Sn2GeS3 (P-3m1)

Sn2GeS3 was derived from Sn2GeTe3 (P-3m1) by replacing Te by S.

Structure relaxed by PBE in the program VASP. Relaxed separately: the machine-learned potential PET-OMAD-S and r2SCAN (GPAW).

Computing times, on virtual CPUs of a shared server
Method | k-points | One run
PBE (VASP) | 7×7×3 | not given
r2SCAN (GPAW) | 7×7×3 | 1.7 min on 2 CPUs
PET-OMAD-S | n/a | under 1 s on 1 CPU
One run is the wall time to compute the 6-atom cell from scratch, at fixed geometry with those k-points, plus any analysis of its bands, orbitals and charges, which differs between methods.

A machine-learned potential finds that this structure, once disturbed, distorts and gains at least 25 meV per atom. The formation energy's elemental references include the S8 molecule.

data_Sn2GeS3
_symmetry_space_group_name_H-M 'P-3m1'
_symmetry_Int_Tables_number 164
_cell_length_a 4.032
_cell_length_b 4.032
_cell_length_c 9.923
_cell_angle_alpha 90
_cell_angle_beta 90
_cell_angle_gamma 120
loop_
_atom_site_label
_atom_site_fract_x
_atom_site_fract_y
_atom_site_fract_z
Ge1 0 0 0.5
Sn1 0.6667 0.3333 0.175
S1 0.3333 0.6667 0.349
S2 0 0 0

Sn has 6 S at 2.90 Å; Ge has 6 S at 2.77 Å.

Property | PBE | PET-OMAD-S | r2SCAN
Formation energy (eV/atom) | −0.324 | −0.392 | n/a
Volume per atom (Å³) | 23.28 | 22.01 | 22.74
Bulk modulus (GPa) | 57 | 63 | n/a
Shear modulus (GPa) | n/a | 29 | n/a
Debye temperature from elasticity (K) | n/a | 282 | n/a
Highest TO phonon at Γ (cm⁻¹) | 230 | 224 | n/a

It has no band gap in PBE.

The polar vibrations of monochalcogenides of Ge, Sn or Pb are sensitive to the pseudopotential, the basis and, with a narrow gap or none, the k-mesh. Under one functional, two programs can differ on them by tens of cm⁻¹, and even on whether the cell is stable, so a difference between methods needn't come from the functional. At 0 K, PBE finds it unstable, with imaginary vibration at the zone centre (down to 84i cm⁻¹), though local-orbital AM05 in the program SIESTA finds no imaginary vibration at the zone centre.